Crystal record: Lu2Hf2O7 (C2/m)

The starting structure is a calculated one from the Alexandria database (agm002230637).

How was it computed?
Structure relaxed by r2SCAN in the program VASP. Also run on that structure: the hybrid HSE06 (VASP). Relaxed separately: PBEsol (VASP) and the machine-learned potential MACE-MPA-0.

Computing times, on virtual CPUs of a shared Intel Xeon server
Method | k-points | One run
r2SCAN (VASP) | 6×6×6 | 2.2 min on 12 CPUs
PBEsol (VASP) | 6×6×6 | 4.8 min on 2 CPUs
LAK (VASP) | 6×6×6 | 5.7 min on 6 CPUs
MGGAC (VASP) | 6×6×6 | 3.6 min on 6 CPUs
HSE06 (VASP) | 4×4×4 | 47 min on 16 CPUs
HSE06+BSE (VASP) | 5×5×5 | 30 min on 16 CPUs
MACE-MPA-0 | n/a | under 1 s on 1 CPU
One run is the wall time to compute the 11-atom cell from scratch, at fixed geometry with those k-points, plus any analysis of its bands, orbitals and charges, which differs between methods. The time of a method with +BSE in its name includes its semilocal bands and screening, but not the run whose gap it borrows.

Optical values are for the mean permittivity over polarisations, from direct transitions, broadened by 0.1 eV or more, and lack excitons, local fields and phonons. They have a k-mesh of their own (8×8×8), which can leave them a few per cent off. For HSE06 they come from the transitions of r2SCAN, all moved by the difference between the direct gaps, which can jump by a few tenths of an eV where that gap changes its k-point or its bands. The onset of absorption is not the band gap. In tests on known crystals, it was typically 23% too low in PBEsol and 8% too low in r2SCAN, but 9% too high with the hybrid HSE06. In tests on transparent crystals, the index at 589 nm was typically 11% too high in PBEsol and 6% too high in r2SCAN, and 3 or 4% off with the hybrid HSE06.

Where are the atoms?
The crystal is monoclinic (C2/m). Its primitive cell in POSCAR format:
Lu2Hf2O7
1.0
3.397 -4.6654 0.0064
3.397 4.6654 0.0064
-0.9686 0 5.4157
O Lu Hf
7 2 2
Direct
0 0 0.5
0.4415 0.4415 0.7314
0.5585 0.5585 0.2686
0.0564 0.4065 0.1995
0.9436 0.5935 0.8005
0.5935 0.9436 0.8005
0.4065 0.0564 0.1995
0.6897 0.3103 0
0.3103 0.6897 0
0.2571 0.2571 0.3983
0.7429 0.7429 0.6017

Lu has 6 O at 2.16 to 2.30 Å; Hf has 5 O at 1.92 to 2.28 Å.

What does the calculation predict?
Property | r2SCAN | HSE06 | PBEsol | MACE-MPA-0
Band gap (eV) | 4.61 | 5.80 | 4.01 | n/a
Formation energy (eV/atom) | −3.803 | n/a | −3.548 | −3.719
Volume per atom (Å³) | 15.61 | n/a | 15.45 | 15.81
Onset of strong absorption (10 per μm), in eV | 6.06 | 7.15 | 5.42 | n/a
Reflectance at 589 nm (%) | 9.9 | 8.7 | 11.6 | n/a
Refractive index at 589 nm | 1.92 | 1.84 | 2.03 | n/a

In r2SCAN the gap is indirect; the valence edge is mainly O p and Lu f. Excitons were added by the Bethe-Salpeter equation (HSE06+BSE, in VASP), on r2SCAN bands moved rigidly to the gap of HSE06. The equation's k-mesh and limited bands can put its refractive index 5% off, or 10% near the absorption edge. HSE06's gap is often 1 to 3 eV too narrow in a wide-gap crystal, and about 1 eV in a thin film, which puts the excitons too low by as much, and an index up to 15% too high. In HSE06+BSE, the mean refractive index at 589 nm is 1.89.

What is known of its stability?
At 0 K, MACE-MPA-0 finds no imaginary vibration at the zone centre.